Computed properties of TaNbC2 (Cm)

TaNbC2 was derived from TaNbN2 (Cm; itself made from NbN by substitution) by replacing N by C.

Method
VASP relaxed the cell in PBE, with PBE PAW potentials (C, Nb_sv, Ta_pv), a 520 eV cutoff, Gaussian smearing of 0.1 eV. A copy was also relaxed with the machine-learned potential PET-MAD-S 1.6.

Computing times, on virtual CPUs of a shared server
Method | k-points | One run
PBE (VASP) | 10×5×10 | 3.2 min on 12 CPUs
r2SCAN (VASP) | 10×5×10 | 6 min on 16 CPUs
PET-MAD-S 1.6 | n/a | under 1 s on 1 CPU
One run is the wall time to compute the 12-atom cell from scratch, at fixed geometry with those k-points, plus any analysis of its bands, orbitals and charges, which differs between methods.

The density of states is a broadened average over interpolated bands, and can be 20% or more from the value at the Fermi level itself. The formation energy's elemental references include diamond-cubic C.

Properties
Method | Formation energy (eV/atom) | Volume per atom (Å³) | Density of states within 0.4 eV of E_F (states/eV per atom)
PBE | −0.641 | 11.25 | 0.33
PET-MAD-S 1.6 | −0.719 | 11.21 | n/a

It has no band gap in PBE, and the states at the Fermi level are mainly Nb d and Ta d.

Experiment
A sample of this composition has been made, with a cell that fits Fm-3m (Demirskyi et al., 2022).

Stability
At 0 K, PET-MAD-S 1.6 finds a vibration that is very soft or unstable.

Structure
The crystal is monoclinic (Cm). Its primitive cell in extended XYZ format, in Å:
12
Lattice="0 3.1678 0 -1.454 0 6.1677 6.9083 -1.5839 0.0016" pbc="T T T"
C 5.448 1.584 6.169
C 3.661 0 4.104
C 1.072 1.584 5.135
C 1.812 1.584 2.055
C 6.168 1.584 3.082
C 4.383 0 1.049
Nb 3.235 1.584 5.648
Nb 1.466 0 3.613
Nb 2.205 0 0.508
Ta -1.079 1.584 4.634
Ta -0.346 1.584 1.541
Ta 3.972 1.584 2.563